Relaxed structures: BaBe3O4

One point defect at a time was put into BaBe3O4: Be vacancy (3-fold site); Be vacancy (4-fold site). The perfect cell has 64 atoms. Its lattice was held, and the atoms relaxed.

BaBe3O4 (P-62c), relaxed in PBE:
{"group": "P-62c", "cell": {"a": 4.683, "c": 9.274}, "sites": [["Ba", "2c", "1/3", "2/3", 0.25], ["Be", "2a", 0, 0, 0], ["Be", "4f", "1/3", "2/3", 0.571], ["O", "2d", "1/3", "2/3", 0.75], ["O", "6g", 0, 0.6672, 0]]}

A neutral Be vacancy (3-fold site) in BaBe3O4 (P-62c), 64-atom cell, spin-polarized, relaxed in PBE:
{"group": "P321", "cell": {"a": 9.366, "c": 9.274}, "sites": [["Ba", "2d", "1/3", "2/3", 0.7465], ["Ba", "6g", 0.1636, 0.8344, 0.2486], ["Be", "1b", 0, 0, 0.5], ["Be", "2d", "1/3", "2/3", 0.0724], ["Be", "2d", "1/3", "2/3", 0.4264], ["Be", "3e", 0, 0.4993, 0], ["Be", "3f", 0, 0.5002, 0.5], ["Be", "6g", 0.166, 0.3353, 0.9257], ["Be", "6g", 0.1663, 0.3342, 0.5694], ["O", "2d", "1/3", "2/3", 0.2484], ["O", "3e", 0, 0.3334, 0], ["O", "3e", 0, 0.8103, 0], ["O", "3f", 0, 0.3339, 0.5], ["O", "3f", 0, 0.8337, 0.5], ["O", "6g", 0.1659, 0.3358, 0.7482], ["O", "6g", 0.1664, 0.6666, 0.498], ["O", "6g", 0.1672, 0.6647, 0.9977]]}

A neutral Be vacancy (4-fold site) in BaBe3O4 (P-62c), 64-atom cell, spin-polarized, relaxed in PBE:
{"group": "P3", "cell": {"a": 9.366, "c": 9.274}, "sites": [["Ba", "1a", 0, 0, 0.2496], ["Ba", "1c", "2/3", "1/3", 0.7274], ["Ba", "3d", 0.1601, 0.8278, 0.752], ["Ba", "3d", 0.5071, 0.4898, 0.2554], ["Be", "1a", 0, 0, 0.5724], ["Be", "1a", 0, 0, 0.9316], ["Be", "1b", "1/3", "2/3", 0.0065], ["Be", "1b", "1/3", "2/3", 0.4967], ["Be", "1c", "2/3", "1/3", 0.0421], ["Be", "3d", 0.0032, 0.4992, 0.9295], ["Be", "3d", 0.0092, 0.5025, 0.575], ["Be", "3d", 0.166, 0.3343, 0.4284], ["Be", "3d", 0.1673, 0.3356, 0.074], ["Be", "3d", 0.3269, 0.1622, 0.5052], ["Be", "3d", 0.3325, 0.166, 0.995], ["O", "1a", 0, 0, 0.7516], ["O", "1c", "2/3", "1/3", 0.2128], ["O", "3d", 0.0002, 0.8335, 0.0016], ["O", "3d", 0.0005, 0.3337, 0.5004], ["O", "3d", 0.0029, 0.8384, 0.4993], ["O", "3d", 0.0149, 0.4985, 0.7517], ["O", "3d", 0.1662, 0.3337, 0.2515], ["O", "3d", 0.1662, 0.6656, 0.0048], ["O", "3d", 0.1699, 0.6692, 0.499], ["O", "3d", 0.3334, 0.0005, 0.0031], ["O", "3d", 0.477, 0.3323, 0.5207], ["O", "3d", 0.4972, 0.3316, 0.9802]]}
